Relaxed structures: Zr6Ru5Pd

In Zr6Ru5Pd, one Zr atom in 12 (14-fold site) was replaced by Nb or Hf. All runs used one cell of 24 atoms, in which the atoms and the lattice relaxed.

Zr6Ru5Pd (C2/m), relaxed in PBEsol (our DFT code):
{"group": "C2/m", "cell": {"a": 7.93, "b": 13.778, "c": 4.596, "beta": 125.3}, "sites": [["Pd", "2b", 0, 0.5, 0], ["Ru", "2c", 0, 0, 0.5], ["Ru", "4g", 0, 0.1664, 0], ["Ru", "4h", 0, 0.3332, 0.5], ["Zr", "4i", 0.2455, 0, 0.2456], ["Zr", "8j", 0.2482, 0.1686, 0.7483]]}

Zr6Ru5Pd (C2/m), relaxed in r2SCAN (our DFT code):
{"group": "C2/m", "cell": {"a": 7.999, "b": 13.897, "c": 4.634, "beta": 125.32}, "sites": [["Pd", "2b", 0, 0.5, 0], ["Ru", "2c", 0, 0, 0.5], ["Ru", "4g", 0, 0.1663, 0], ["Ru", "4h", 0, 0.3328, 0.5], ["Zr", "4i", 0.2456, 0, 0.2457], ["Zr", "8j", 0.2484, 0.1685, 0.7484]]}

Zr6Ru5Pd (C2/m), relaxed in r2SCAN-L (VASP):
{"group": "C2/m", "cell": {"a": 8.026, "b": 13.946, "c": 4.65, "beta": 125.31}, "sites": [["Pd", "2b", 0, 0.5, 0], ["Ru", "2c", 0, 0, 0.5], ["Ru", "4g", 0, 0.1663, 0], ["Ru", "4h", 0, 0.3331, 0.5], ["Zr", "4i", 0.2455, 0, 0.2456], ["Zr", "8j", 0.2483, 0.1685, 0.7483]]}

Zr6Ru5Pd (C2/m), relaxed in HSE06 (our DFT code):
{"group": "C2/m", "cell": {"a": 7.975, "b": 13.852, "c": 4.62, "beta": 125.35}, "sites": [["Pd", "2b", 0, 0.5, 0], ["Ru", "2c", 0, 0, 0.5], ["Ru", "4g", 0, 0.1663, 0], ["Ru", "4h", 0, 0.3322, 0.5], ["Zr", "4i", 0.2457, 0, 0.2457], ["Zr", "8j", 0.2485, 0.1685, 0.7485]]}

Nb substituting for Zr (14-fold site) in Zr6Ru5Pd (C2/m), 1 in 12, relaxed in PBEsol (our DFT code):
24
Lattice="4.5972 6.4537 0 -4.5879 6.4471 0 -2.2986 -3.2268 6.8654" pbc="T T T"
Nb 0 1.59 0
Zr 0.001 4.82 0
Ru -2.319 6.471 0
Ru 2.328 6.479 0
Zr 0.008 8.02 0
Pd -2.24 9.689 0
Pd 2.247 9.702 0
Zr 0.007 11.349 0
Ru -0.002 0.01 2.266
Zr -2.279 1.604 2.292
Ru 0.004 3.192 2.254
Zr -2.291 4.845 2.326
Zr 2.298 4.848 2.319
Ru 0.008 6.44 2.276
Zr -2.305 8.05 2.293
Ru 0.006 9.676 2.293
Zr -0.001 1.621 4.547
Zr 0.008 8.072 4.539
Ru -2.294 -0.035 4.612
Ru -2.29 3.213 4.589
Ru 2.296 3.237 4.6
Zr -4.603 4.824 4.573
Zr 0.02 4.831 4.574
Ru -2.292 6.449 4.572

Nb substituting for Zr (14-fold site) in Zr6Ru5Pd (C2/m), 1 in 12, relaxed in r2SCAN (our DFT code):
24
Lattice="4.6372 6.5049 0 -4.6309 6.5005 0 -2.3186 -3.2524 6.9211" pbc="T T T"
Nb 0 1.618 0
Zr -0.002 4.844 0
Ru -2.342 6.524 0
Ru 2.348 6.531 0
Zr 0.006 8.078 0
Pd -2.218 9.777 0
Pd 2.216 9.796 0
Zr 0.004 11.452 0
Ru -0.003 0.009 2.284
Zr -2.295 1.621 2.302
Ru 0.005 3.212 2.278
Zr -2.31 4.883 2.348
Zr 2.316 4.884 2.335
Ru 0.008 6.488 2.294
Zr -2.331 8.117 2.306
Ru 0.004 9.752 2.321
Ru -2.313 -0.04 4.643
Zr -0.002 1.631 4.586
Ru -2.311 3.236 4.627
Ru 2.315 3.261 4.637
Zr -4.65 4.865 4.615
Zr 0.023 4.873 4.619
Ru -2.315 6.5 4.6
Zr 0.008 8.135 4.573

Nb substituting for Zr (14-fold site) in Zr6Ru5Pd (C2/m), 1 in 12, relaxed in HSE06 (our DFT code):
24
Lattice="4.6284 6.4748 0 -4.6311 6.4768 0 -2.3142 -3.2374 6.8949" pbc="T T T"
Nb 0 1.651 0
Zr -0.008 4.797 0
Ru -2.341 6.498 0
Ru 2.338 6.501 0
Zr -0.001 8.027 0
Pd -2.113 9.757 0
Pd 2.098 9.771 0
Zr -0.001 11.433 0
Ru -0.006 0.003 2.279
Zr -2.287 1.621 2.283
Ru 0.003 3.189 2.278
Zr -2.308 4.86 2.343
Zr 2.308 4.856 2.322
Ru 0.007 6.454 2.286
Zr -2.343 8.088 2.29
Ru -0.003 9.71 2.332
Ru -2.311 -0.049 4.617
Zr -0.006 1.618 4.573
Ru -2.308 3.217 4.609
Ru 2.308 3.24 4.615
Zr -4.657 4.851 4.604
Zr 0.027 4.858 4.612
Ru -2.317 6.472 4.563
Zr 0.006 8.098 4.552

Hf substituting for Zr (14-fold site) in Zr6Ru5Pd (C2/m), 1 in 12, relaxed in PBEsol (our DFT code):
24
Lattice="4.598 6.4732 0 -4.585 6.464 0 -2.299 -3.2366 6.8864" pbc="T T T"
Hf 0.002 1.581 0
Pd -2.261 3.221 0
Pd 2.267 3.223 0
Zr 0.005 4.882 0
Ru -2.295 6.47 0
Ru 2.308 6.476 0
Zr 0.009 8.062 0
Zr 0.01 11.347 0
Ru 0 0.006 2.285
Zr -2.291 1.605 2.319
Ru 0.004 3.232 2.291
Zr -2.292 4.861 2.321
Zr 2.302 4.866 2.32
Ru 0.007 6.47 2.291
Zr -2.29 8.072 2.319
Ru 0.009 9.704 2.296
Ru -2.295 -0.005 4.595
Zr 0.003 1.63 4.566
Ru -2.292 3.233 4.595
Ru 2.299 3.243 4.602
Zr -4.589 4.835 4.568
Zr 0.008 4.841 4.567
Ru -2.29 6.468 4.59
Zr 0.007 8.098 4.565

Hf substituting for Zr (14-fold site) in Zr6Ru5Pd (C2/m), 1 in 12, relaxed in r2SCAN (our DFT code):
24
Lattice="4.6343 6.5249 0 -4.6253 6.5187 0 -2.3171 -3.2625 6.9443" pbc="T T T"
Hf 0.001 1.592 0
Pd -2.268 3.245 0
Pd 2.273 3.246 0
Zr 0.003 4.922 0
Ru -2.317 6.524 0
Ru 2.326 6.53 0
Zr 0.007 8.132 0
Zr 0.007 11.438 0
Ru 0 0.007 2.302
Zr -2.311 1.62 2.338
Ru 0.003 3.259 2.316
Zr -2.313 4.901 2.339
Zr 2.32 4.905 2.338
Ru 0.005 6.523 2.309
Zr -2.312 8.14 2.336
Ru 0.006 9.785 2.32
Ru -2.314 -0.004 4.629
Zr 0.003 1.642 4.606
Ru -2.313 3.261 4.635
Ru 2.317 3.27 4.643
Zr -4.63 4.877 4.608
Zr 0.006 4.882 4.607
Ru -2.311 6.523 4.624
Zr 0.004 8.164 4.605

Hf substituting for Zr (14-fold site) in Zr6Ru5Pd (C2/m), 1 in 12, relaxed in r2SCAN-L (VASP):
24
Lattice="4.65 6.5477 0 -4.6401 6.5407 0 -2.325 -3.2738 6.9683" pbc="T T T"
Hf 0.001 1.596 0
Pd -2.273 3.254 0
Pd 2.279 3.255 0
Zr 0.004 4.941 0
Ru -2.326 6.548 0
Ru 2.336 6.553 0
Zr 0.007 8.16 0
Zr 0.008 11.477 0
Ru 0 0.008 2.308
Zr -2.318 1.624 2.347
Ru 0.003 3.269 2.319
Zr -2.321 4.918 2.347
Zr 2.327 4.922 2.346
Ru 0.005 6.546 2.317
Zr -2.319 8.168 2.346
Ru 0.007 9.819 2.325
Ru -2.322 -0.005 4.649
Zr 0.002 1.648 4.622
Zr -4.644 4.894 4.622
Zr 0.007 4.898 4.621
Ru -2.318 6.545 4.643
Zr 0.004 8.192 4.621
Ru -2.32 3.272 4.651
Ru 2.325 3.282 4.66

Hf substituting for Zr (14-fold site) in Zr6Ru5Pd (C2/m), 1 in 12, relaxed in HSE06 (our DFT code):
24
Lattice="4.6203 6.5033 0 -4.6149 6.4995 0 -2.3102 -3.2516 6.925" pbc="T T T"
Hf 0.001 1.583 0
Pd -2.242 3.235 0
Pd 2.246 3.236 0
Zr 0.002 4.911 0
Ru -2.31 6.502 0
Ru 2.315 6.505 0
Zr 0.003 8.111 0
Zr 0.005 11.395 0
Ru 0.001 0.006 2.298
Zr -2.307 1.616 2.333
Ru 0.002 3.251 2.323
Zr -2.309 4.885 2.333
Zr 2.313 4.888 2.332
Ru 0.001 6.504 2.302
Zr -2.307 8.117 2.331
Ru 0.003 9.755 2.321
Ru -2.308 0 4.602
Zr 0.002 1.637 4.593
Ru -2.309 3.252 4.623
Ru 2.311 3.258 4.627
Zr -4.617 4.865 4.594
Zr 0.004 4.868 4.592
Ru -2.307 6.503 4.604
Zr 0.001 8.137 4.592
